SiSe3 (P21/m)

SiSe3 was built from PbSe3 (P21/m) by replacing Pb by Si.

How was it computed?
Structure relaxed by r2SCAN+rVV10 in the program VASP. Also run on that structure: MS2 (VASP) and LDA (Quantum ESPRESSO). Relaxed separately: rev-vdW-DF2 (VASP).

Computing times, on virtual CPUs of a shared Intel Xeon server
Method | k-points | One run
r2SCAN+rVV10 (VASP) | 7×9×4 | not given
rev-vdW-DF2 (VASP) | 7×9×4 | not given
LDA (Quantum ESPRESSO) | 7×9×4 | 2.6 min on 4 CPUs
MS2 (VASP) | 7×9×4 | not given
HSE06 (VASP) | 8×10×4 | not given
One run is the wall time to compute the 8-atom cell from scratch, at fixed geometry with those k-points, plus any analysis of its bands, orbitals and charges, which differs between methods. HSE06 (VASP) takes its exact exchange from every second k-point along each axis.

An atom moved by 0.9 Å as the cell relaxed, so its bonds may not be those that it was built with. The cell's proportions changed by 29% as it relaxed. A machine-learned potential finds that this structure, once disturbed, distorts and gains at least 124 meV per atom. The density of states is a broadened average over interpolated bands, and can be 20% or more from the value at the Fermi level itself.

What does the calculation predict?
Method | Band gap (eV) | Formation energy (eV/atom) | Volume per atom (Å³) | Density of states at E_F (states/eV per atom)
r2SCAN+rVV10 | 0.00 | −0.133 | 25.08 | 0.14
rev-vdW-DF2 | 0.00 | −0.086 | 24.14 | 0.26
MS2 | 0.19 | n/a | n/a | n/a
LDA | 0.00 | n/a | n/a | 0.24

It has no band gap in r2SCAN+rVV10, and the states at the Fermi level are mainly Se p. VdW-DF2 in the program VASP disagrees on the volume per atom, giving 28.33 Å³.

What is known of its stability?
At 0 K, local-orbital LDA in the program SIESTA finds no imaginary vibration at the zone centre.

Where are the atoms?
The crystal is monoclinic, P21/m (No. 11), with a = 6.287 Å, b = 3.402 Å, c = 9.739 Å, β = 105.6°. Its sites are Se 2e (0.247, 1/4, 0.597), 2e (0.636, 1/4, 0.045), 2e (0.171, 1/4, 0.246); Si 2e (0.127, 3/4, 0.401).